Relaxed structures: PbMgO2

Films of PbMgO2 with (100) faces were cut to different thicknesses. Each has the bulk's composition, and bare surfaces. Indices refer to the conventional cell of the ordered crystal (P4/nmm). The in-plane lattice was held at the bulk's, and all atoms relaxed.

The (100) surface of PbMgO2 (P4/nmm), 4.8 Å film, relaxed in PBE (VASP):
12
Lattice="3.2093 0 0 0 11.9368 0 0 0 16.2094" pbc="T T F"
Pb 2.842 0.023 6.374
O 2.842 9.887 6.647
Mg 2.842 3.605 6.84
O 2.842 5.464 6.801
O 1.237 0.172 8.105
O 1.237 3.222 8.105
Mg 1.237 5.713 8.105
Pb 1.237 8.975 8.105
Mg 2.842 3.605 9.369
O 2.842 5.464 9.408
O 2.842 9.887 9.562
Pb 2.842 0.023 9.835

The (100) surface of PbMgO2 (P4/nmm), 6.4 Å film, relaxed in PBE (VASP):
16
Lattice="3.2093 0 0 0 11.9368 0 0 0 17.814" pbc="T T F"
O 2.842 10.222 6.096
Pb 2.842 0.42 6.677
Mg 2.842 3.907 7.066
O 2.842 5.801 7.051
Pb 1.237 9.307 7.342
O 1.237 3.209 7.935
Mg 1.237 6.148 8.08
O 1.237 11.606 8.066
Mg 2.842 3.052 9.734
O 2.842 9.532 9.748
O 2.842 5.991 9.879
Pb 2.842 11.83 10.472
Mg 1.237 5.293 10.748
O 1.237 3.4 10.764
Pb 1.237 8.781 11.137
O 1.237 10.916 11.718

The (100) surface of PbMgO2 (P4/nmm), 8.0 Å film, relaxed in PBE (VASP):
20
Lattice="3.2093 0 0 0 11.9368 0 0 0 19.4187" pbc="T T F"
Pb 2.842 11.824 6.152
O 2.842 9.705 6.387
Mg 2.842 3.75 7.049
O 2.842 5.615 6.967
O 1.237 11.734 7.75
Pb 1.237 8.995 7.827
O 1.237 3.346 8.184
Mg 1.237 5.742 8.161
Pb 2.842 0.127 9.709
Mg 2.842 3.563 9.709
O 2.842 5.581 9.709
O 2.842 9.894 9.709
O 1.237 3.346 11.235
Mg 1.237 5.742 11.257
Pb 1.237 8.995 11.592
O 1.237 11.734 11.669
Mg 2.842 3.75 12.37
O 2.842 5.615 12.452
O 2.842 9.705 13.032
Pb 2.842 11.824 13.266

The (100) surface of PbMgO2 (P4/nmm), 9.6 Å film, relaxed in PBE (VASP):
24
Lattice="3.2093 0 0 0 11.9368 0 0 0 21.0234" pbc="T T F"
O 2.842 10.336 5.962
Pb 2.842 0.534 6.345
Mg 2.842 4.483 7.049
Pb 1.237 9.38 7.244
O 2.842 6.357 7.315
O 1.237 0.018 7.827
O 1.237 3.912 8.043
Mg 1.237 6.224 8.491
O 2.842 9.885 9.49
Mg 2.842 3.717 9.683
Pb 2.842 0.132 10.002
O 2.842 5.772 10.059
O 1.237 3.429 10.964
Pb 1.237 9.068 11.022
Mg 1.237 5.484 11.341
O 1.237 11.252 11.534
Mg 2.842 2.977 12.532
O 2.842 5.289 12.981
O 2.842 9.182 13.196
O 1.237 2.843 13.709
Pb 2.842 11.758 13.78
Mg 1.237 4.717 13.975
Pb 1.237 8.667 14.678
O 1.237 10.801 15.061
